Relaxed structures: SnGe9

In SnGe9, one Ge atom in 27 (site 5 of 9) was replaced by Si or Ga. All runs used one cell of 30 atoms, in which the atoms and the lattice relaxed.

SnGe9 (Cm), relaxed in PBEsol:
{"group": "Cm", "cell": {"a": 7.064, "b": 4.08, "c": 16.83, "beta": 98.07}, "sites": [["Ge", "2a", 0.0023, 0, 0.0073], ["Ge", "2a", 0.0469, 0.5, 0.6404], ["Ge", "2a", 0.1484, 0, 0.445], ["Ge", "2a", 0.1976, 0, 0.5928], ["Ge", "2a", 0.25, 0.5, 0.25], ["Ge", "2a", 0.2992, 0.5, 0.3977], ["Ge", "2a", 0.3516, 0, 0.0548], ["Ge", "2a", 0.4008, 0, 0.2026], ["Ge", "2a", 0.4536, 0.5, 0.8605], ["Sn", "2a", 0.0996, 0.5, 0.7989]]}

Si substituting for Ge (site 5 of 9) in SnGe9 (Cm), 1 in 27, relaxed in PBEsol:
30
Lattice="-0.0013 7.0543 0.0006 6.1085 -3.5283 0.0006 -2.0383 -1.1768 -16.6421" pbc="T T T"
Ge 2.033 -1.176 -14.324
Ge 4.07 2.348 -14.323
Ge -0.001 2.351 -14.315
Sn 4.067 -2.355 -13.295
Sn 2.036 1.172 -13.29
Sn -0.003 4.705 -13.29
Ge 4.068 -2.355 -10.653
Ge 2.038 1.173 -10.649
Ge -0.002 4.706 -10.649
Ge -0.002 0.005 -9.854
Ge 4.075 -0.005 -9.854
Ge 2.029 3.523 -9.853
Ge -0.001 0.038 -7.391
Ge 4.104 -0.021 -7.39
Ge 2.002 3.507 -7.389
Ge 2.035 -1.177 -6.618
Ge 4.07 2.35 -6.617
Si -0.002 2.351 -6.617
Ge 2.036 -1.176 -4.161
Ge -0.001 2.351 -4.203
Ge 4.071 2.35 -4.16
Ge 4.076 -2.35 -3.381
Ge 2.03 1.178 -3.381
Ge -0.001 4.696 -3.381
Ge 4.075 -2.351 -0.919
Ge 2.032 1.178 -0.919
Ge 0 4.698 -0.919
Ge -0.001 -0.003 -0.128
Ge 4.069 0 -0.127
Ge 2.037 3.528 -0.121

Ga substituting for Ge (site 5 of 9) in SnGe9 (Cm), 1 in 27, relaxed in PBEsol:
30
Lattice="-0.0001 7.0496 0.0009 6.1051 -3.5249 0.0009 -2.0385 -1.1769 -16.7066" pbc="T T T"
Ge 2.035 -1.178 -14.38
Ge -0.005 2.347 -14.395
Ge 4.067 2.351 -14.38
Sn 4.072 -2.349 -13.317
Sn 2.027 1.176 -13.325
Sn -0.003 4.693 -13.325
Ge 4.077 -2.346 -10.677
Ge 2.024 1.179 -10.683
Ge -0.002 4.688 -10.683
Ge -0.002 -0.017 -9.872
Ge 4.055 0.007 -9.872
Ge 2.044 3.53 -9.872
Ge -0.001 0.013 -7.41
Ge 4.081 -0.008 -7.409
Ge 2.021 3.517 -7.409
Ge 2.034 -1.176 -6.678
Ga -0.002 2.349 -6.656
Ge 4.068 2.349 -6.677
Ge 2.035 -1.176 -4.201
Ge 0 2.35 -4.209
Ge 4.069 2.35 -4.2
Ge 4.078 -2.345 -3.395
Ge 2.026 1.178 -3.395
Ge -0.002 4.69 -3.395
Ge 4.066 -2.352 -0.931
Ge 2.041 1.17 -0.931
Ge -0.001 4.707 -0.931
Ge 0 0.004 -0.123
Ge 4.074 -0.002 -0.122
Ge 2.031 3.522 -0.133
